Relaxed structures: Hf2CrN

In Hf2CrN, every Hf atom was replaced by Ti or Zr. Each began in the structure of Hf2CrN, and the atoms and the lattice relaxed within its symmetry.

Hf2CrN (P-3m1), spin-polarized, relaxed in PBEsol:
{"group": "P-3m1", "cell": {"a": 3.111, "c": 13.96}, "sites": [["Cr", "2d", "1/3", "2/3", 0.2499], ["Hf", "2d", "1/3", "2/3", 0.5962], ["Hf", "2d", "1/3", "2/3", 0.9045], ["N", "1a", 0, 0, 0], ["N", "1b", 0, 0, 0.5]]}

Hf2CrN (P-3m1), spin-polarized, relaxed in r2SCAN:
{"group": "P-3m1", "cell": {"a": 3.157, "c": 28.667}, "sites": [["Cr", "2d", "1/3", "2/3", 0.3748], ["Cr", "2d", "1/3", "2/3", 0.8748], ["Hf", "2d", "1/3", "2/3", 0.0463], ["Hf", "2d", "1/3", "2/3", 0.2038], ["Hf", "2d", "1/3", "2/3", 0.5463], ["Hf", "2d", "1/3", "2/3", 0.7038], ["N", "1a", 0, 0, 0], ["N", "1b", 0, 0, 0.5], ["N", "2c", 0, 0, 0.25]]}

Ti2CrN (P-3m1), spin-polarized, unstable to distortion according to a learned potential, relaxed in r2SCAN:
{"group": "P-3m1", "cell": {"a": 2.948, "c": 13.646}, "sites": [["Cr", "2d", "1/3", "2/3", 0.7503], ["N", "1a", 0, 0, 0], ["N", "1b", 0, 0, 0.5], ["Ti", "2d", "1/3", "2/3", 0.0884], ["Ti", "2d", "1/3", "2/3", 0.4115]]}

Ti2CrN (P-3m1), spin-polarized, unstable to distortion according to a learned potential, relaxed in HSE06:
{"group": "P-3m1", "cell": {"a": 2.961, "c": 13.801}, "sites": [["Cr", "2d", "1/3", "2/3", 0.2503], ["N", "1a", 0, 0, 0], ["N", "1b", 0, 0, 0.5], ["Ti", "2d", "1/3", "2/3", 0.5864], ["Ti", "2d", "1/3", "2/3", 0.9144]]}

Zr2CrN (P-3m1), spin-polarized, relaxed in r2SCAN:
{"group": "P-3m1", "cell": {"a": 3.214, "c": 14.503}, "sites": [["Cr", "2d", "1/3", "2/3", 0.2496], ["N", "1a", 0, 0, 0], ["N", "1b", 0, 0, 0.5], ["Zr", "2d", "1/3", "2/3", 0.5913], ["Zr", "2d", "1/3", "2/3", 0.909]]}

Zr2CrN (P-3m1), spin-polarized, relaxed in HSE06:
{"group": "P-3m1", "cell": {"a": 3.225, "c": 15.113}, "sites": [["Cr", "2d", "1/3", "2/3", 0.2494], ["N", "1a", 0, 0, 0], ["N", "1b", 0, 0, 0.5], ["Zr", "2d", "1/3", "2/3", 0.5834], ["Zr", "2d", "1/3", "2/3", 0.9159]]}

Ti2CrN (P-3m1), held on the lattice of Hf2CrN, spin-polarized, relaxed in PBEsol:
{"group": "P-3m1", "cell": {"a": 3.111, "c": 13.959}, "sites": [["Cr", "2d", "1/3", "2/3", 0.7501], ["N", "1a", 0, 0, 0], ["N", "1b", 0, 0, 0.5], ["Ti", "2d", "1/3", "2/3", 0.0834], ["Ti", "2d", "1/3", "2/3", 0.4162]]}
